Relaxed structures: Ti6O

In Ti6O, every Ti atom was replaced by V, Cr, Fe or Ge. Each began in the structure of Ti6O, and the atoms and the lattice relaxed within its symmetry.

Ti6O (P-31m), relaxed in r2SCAN (our DFT code):
{"group": "P-31m", "cell": {"a": 5.102, "c": 4.728}, "sites": [["O", "1a", 0, 0, 0], ["Ti", "6k", 0, 0.3305, 0.2603]]}

Ti6O (P-31m), relaxed in r2SCAN-L (VASP):
{"group": "P-31m", "cell": {"a": 5.103, "c": 4.733}, "sites": [["O", "1a", 0, 0, 0], ["Ti", "6k", 0, 0.3314, 0.2604]]}

Ti6O (P-31m), relaxed in HSE06 (our DFT code):
{"group": "P-31m", "cell": {"a": 5.079, "c": 4.712}, "sites": [["O", "1a", 0, 0, 0], ["Ti", "6k", 0, 0.33, 0.2626]]}

V6O (P-31m), relaxed in PBEsol (our DFT code):
{"group": "P-31m", "cell": {"a": 4.624, "c": 4.578}, "sites": [["O", "1a", 0, 0, 0], ["V", "6k", 0, 0.342, 0.2561]]}

V6O (P-31m), relaxed in r2SCAN-L (VASP):
{"group": "P-31m", "cell": {"a": 4.669, "c": 4.631}, "sites": [["O", "1a", 0, 0, 0], ["V", "6k", 0, 0.343, 0.2565]]}

V6O (P-31m), relaxed in HSE06 (our DFT code):
{"group": "P-31m", "cell": {"a": 4.594, "c": 4.654}, "sites": [["O", "1a", 0, 0, 0], ["V", "6k", 0, 0.3431, 0.2559]]}

Cr6O (P-31m), relaxed in r2SCAN-L (VASP):
{"group": "P-31m", "cell": {"a": 4.553, "c": 4.205}, "sites": [["Cr", "6k", 0, 0.3569, 0.2529], ["O", "1a", 0, 0, 0]]}

Cr6O (P-31m), relaxed in HSE06 (our DFT code):
{"group": "P-31m", "cell": {"a": 4.557, "c": 4.099}, "sites": [["Cr", "6k", 0, 0.3595, 0.2431], ["O", "1a", 0, 0, 0]]}

Fe6O (P-31m), spin-polarized, relaxed in PBEsol (our DFT code):
{"group": "P-31m", "cell": {"a": 4.471, "c": 4.298}, "sites": [["Fe", "6k", 0, 0.3506, 0.2604], ["O", "1a", 0, 0, 0]]}

Fe6O (P-31m), spin-polarized, relaxed in r2SCAN-L (VASP):
{"group": "P-31m", "cell": {"a": 4.56, "c": 4.466}, "sites": [["Fe", "6k", 0, 0.352, 0.2633], ["O", "1a", 0, 0, 0]]}

Fe6O (P-31m), spin-polarized, relaxed in HSE06 (our DFT code):
{"group": "P-31m", "cell": {"a": 4.65, "c": 4.544}, "sites": [["Fe", "6k", 0, 0.3544, 0.2602], ["O", "1a", 0, 0, 0]]}

Ge6O (P-31m), unstable to distortion according to a learned potential, relaxed in r2SCAN-L (VASP):
{"group": "P-31m", "cell": {"a": 5.443, "c": 4.866}, "sites": [["Ge", "6k", 0, 0.3762, 0.2412], ["O", "1a", 0, 0, 0]]}

Ge6O (P-31m), unstable to distortion according to a learned potential, relaxed in HSE06 (our DFT code):
{"group": "P-31m", "cell": {"a": 5.487, "c": 4.654}, "sites": [["Ge", "6k", 0, 0.3641, 0.2476], ["O", "1a", 0, 0, 0]]}

V6O (P-31m), held on the lattice of Ti6O, relaxed in r2SCAN (our DFT code):
{"group": "P-31m", "cell": {"a": 5.102, "c": 4.729}, "sites": [["O", "1a", 0, 0, 0], ["V", "6k", 0, 0.315, 0.2655]]}

V6O (P-31m), held on the lattice of Ti6O, relaxed in PBEsol (our DFT code):
{"group": "P-31m", "cell": {"a": 5.051, "c": 4.692}, "sites": [["O", "1a", 0, 0, 0], ["V", "6k", 0, 0.3211, 0.2607]]}

V6O (P-31m), held on the lattice of Ti6O, relaxed in r2SCAN-L (VASP):
{"group": "P-31m", "cell": {"a": 5.103, "c": 4.733}, "sites": [["O", "1a", 0, 0, 0], ["V", "6k", 0, 0.3207, 0.2624]]}

V6O (P-31m), held on the lattice of Ti6O, relaxed in HSE06 (our DFT code) (doubtful: this method may have relaxed the cell to another structure than the given one):
{"group": "P-31m", "cell": {"a": 5.079, "c": 4.713}, "sites": [["O", "1a", 0, 0, 0], ["V", "6k", 0, 0.3103, 0.304]]}
